Relaxed structures: SnSi3O8

In SnSi3O8, one Si atom in 6 (site 2 of 2) was replaced by Ge, Ag or Sb. All runs used one cell of 24 atoms, in which the atoms and the lattice relaxed.

Ge substituting for Si (site 2 of 2) in SnSi3O8 (Cmmm), 1 in 6, relaxed in r2SCAN (VASP):
{"group": "Immm", "cell": {"a": 6.077, "b": 6.251, "c": 11.393}, "sites": [["Ge", "2c", 0, 0, 0.5], ["O", "4g", 0, 0.3072, 0], ["O", "4h", 0, 0.3114, 0.5], ["O", "8l", 0, 0.3248, 0.2521], ["O", "8m", 0.2036, 0, 0.1106], ["O", "8m", 0.2113, 0, 0.3823], ["Si", "2a", 0, 0, 0], ["Si", "4j", 0, 0.5, 0.1208], ["Si", "4j", 0, 0.5, 0.38], ["Sn", "4i", 0, 0, 0.2479]]}

Ge substituting for Si (site 2 of 2) in SnSi3O8 (Cmmm), 1 in 6, relaxed in PBEsol (VASP):
{"group": "Immm", "cell": {"a": 6.096, "b": 6.263, "c": 11.423}, "sites": [["Ge", "2c", 0, 0, 0.5], ["O", "4g", 0, 0.3073, 0], ["O", "4h", 0, 0.3117, 0.5], ["O", "8l", 0, 0.325, 0.2519], ["O", "8m", 0.2035, 0, 0.1106], ["O", "8m", 0.2109, 0, 0.3823], ["Si", "2a", 0, 0, 0], ["Si", "4j", 0, 0.5, 0.1208], ["Si", "4j", 0, 0.5, 0.3799], ["Sn", "4i", 0, 0, 0.2478]]}

Ag substituting for Si (site 2 of 2) in SnSi3O8 (Cmmm), 1 in 6, spin-polarized, relaxed in r2SCAN (VASP):
{"group": "Imm2", "cell": {"a": 6.187, "b": 11.391, "c": 6.462}, "sites": [["Ag", "2b", 0, 0.5, 0.0015], ["O", "2a", 0, 0, 0.3309], ["O", "2a", 0, 0, 0.6948], ["O", "2b", 0, 0.5, 0.3316], ["O", "2b", 0, 0.5, 0.6713], ["O", "4d", 0, 0.2527, 0.3281], ["O", "4d", 0, 0.2564, 0.6772], ["O", "8e", 0.1993, 0.1096, 0.9968], ["O", "8e", 0.2199, 0.3736, 0.0092], ["Si", "2a", 0, 0, 0.9636], ["Si", "4d", 0, 0.1213, 0.4978], ["Si", "4d", 0, 0.3789, 0.5018], ["Sn", "4d", 0, 0.2459, 0.0045]]}

Ag substituting for Si (site 2 of 2) in SnSi3O8 (Cmmm), 1 in 6, spin-polarized, relaxed in PBEsol (VASP):
{"group": "Imm2", "cell": {"a": 6.2, "b": 11.421, "c": 6.445}, "sites": [["Ag", "2a", 0, 0, 0.9986], ["O", "2a", 0, 0, 0.3276], ["O", "2a", 0, 0, 0.6695], ["O", "2b", 0, 0.5, 0.3052], ["O", "2b", 0, 0.5, 0.6734], ["O", "4d", 0, 0.2447, 0.3233], ["O", "4d", 0, 0.2473, 0.6721], ["O", "8e", 0.1999, 0.3901, 0.002], ["O", "8e", 0.219, 0.1257, 0.9922], ["Si", "2b", 0, 0.5, 0.0294], ["Si", "4d", 0, 0.121, 0.4984], ["Si", "4d", 0, 0.3788, 0.5014], ["Sn", "4d", 0, 0.254, 0.9963]]}

Sb substituting for Si (site 2 of 2) in SnSi3O8 (Cmmm), 1 in 6, relaxed in r2SCAN (VASP):
{"group": "Imm2", "cell": {"a": 6.214, "b": 11.549, "c": 6.45}, "sites": [["O", "2a", 0, 0, 0.3201], ["O", "2a", 0, 0, 0.6712], ["O", "2b", 0, 0.5, 0.3301], ["O", "2b", 0, 0.5, 0.6923], ["O", "4d", 0, 0.2387, 0.6766], ["O", "4d", 0, 0.2452, 0.3241], ["O", "8e", 0.1994, 0.3918, 0.9934], ["O", "8e", 0.224, 0.1304, 0.0088], ["Sb", "2a", 0, 0, 0.9966], ["Si", "2b", 0, 0.5, 0.9597], ["Si", "4d", 0, 0.121, 0.4981], ["Si", "4d", 0, 0.3757, 0.4943], ["Sn", "4d", 0, 0.2566, 0.0006]]}
